Relaxed structures: InAlN2

A uniaxial stress strained InAlN2 along [0001]. Positive strain is tensile. Indices refer to the conventional cell of the ordered crystal (P3m1). The atoms and the rest of the lattice relaxed, so that the only stress is the imposed one.

InAlN2 (P3m1), relaxed in LAK (VASP):
{"group": "P3m1", "cell": {"a": 3.339, "c": 5.494}, "sites": [["Al", "1a", 0, 0, 0.5061], ["In", "1c", "2/3", "1/3", 0.0033], ["N", "1a", 0, 0, 0.8452], ["N", "1c", "2/3", "1/3", 0.4054]]}

InAlN2 (P3m1), +0.5% uniaxial strain along [0001], relaxed in PBEsol (VASP):
{"group": "P3m1", "cell": {"a": 3.303, "c": 5.476}, "sites": [["Al", "1a", 0, 0, 0.5046], ["In", "1c", "2/3", "1/3", 0.0055], ["N", "1a", 0, 0, 0.8461], ["N", "1c", "2/3", "1/3", 0.4039]]}

InAlN2 (P3m1), +0.5% uniaxial strain along [0001], relaxed in LAK (VASP):
{"group": "P3m1", "cell": {"a": 3.335, "c": 5.522}, "sites": [["Al", "1a", 0, 0, 0.5065], ["In", "1c", "2/3", "1/3", 0.0039], ["N", "1a", 0, 0, 0.8447], ["N", "1c", "2/3", "1/3", 0.405]]}

InAlN2 (P3m1), +1% uniaxial strain along [0001], relaxed in PBEsol (VASP):
{"group": "P3m1", "cell": {"a": 3.299, "c": 5.503}, "sites": [["Al", "1a", 0, 0, 0.505], ["In", "1c", "2/3", "1/3", 0.006], ["N", "1a", 0, 0, 0.8455], ["N", "1c", "2/3", "1/3", 0.4034]]}

InAlN2 (P3m1), +1% uniaxial strain along [0001], relaxed in LAK (VASP):
{"group": "P3m1", "cell": {"a": 3.331, "c": 5.549}, "sites": [["Al", "1a", 0, 0, 0.5069], ["In", "1c", "2/3", "1/3", 0.0043], ["N", "1a", 0, 0, 0.8441], ["N", "1c", "2/3", "1/3", 0.4047]]}

InAlN2 (P3m1), +1.5% uniaxial strain along [0001], relaxed in PBEsol (VASP):
{"group": "P3m1", "cell": {"a": 3.295, "c": 5.531}, "sites": [["Al", "1a", 0, 0, 0.5055], ["In", "1c", "2/3", "1/3", 0.0065], ["N", "1a", 0, 0, 0.845], ["N", "1c", "2/3", "1/3", 0.403]]}

InAlN2 (P3m1), +1.5% uniaxial strain along [0001], relaxed in LAK (VASP):
{"group": "P3m1", "cell": {"a": 3.327, "c": 5.577}, "sites": [["Al", "1a", 0, 0, 0.5073], ["In", "1c", "2/3", "1/3", 0.0047], ["N", "1a", 0, 0, 0.8436], ["N", "1c", "2/3", "1/3", 0.4044]]}

InAlN2 (P3m1), +1.5% uniaxial strain along [0001], other dimensions held, relaxed in PBEsol (VASP):
{"group": "P3m1", "cell": {"a": 3.307, "c": 5.531}, "sites": [["Al", "1a", 0, 0, 0.5054], ["In", "1c", "2/3", "1/3", 0.0059], ["N", "1a", 0, 0, 0.8454], ["N", "1c", "2/3", "1/3", 0.4032]]}

InAlN2 (P3m1), +1.5% uniaxial strain along [0001], other dimensions held, relaxed in LAK (VASP):
{"group": "P3m1", "cell": {"a": 3.339, "c": 5.577}, "sites": [["Al", "1a", 0, 0, 0.5072], ["In", "1c", "2/3", "1/3", 0.0042], ["N", "1a", 0, 0, 0.844], ["N", "1c", "2/3", "1/3", 0.4046]]}
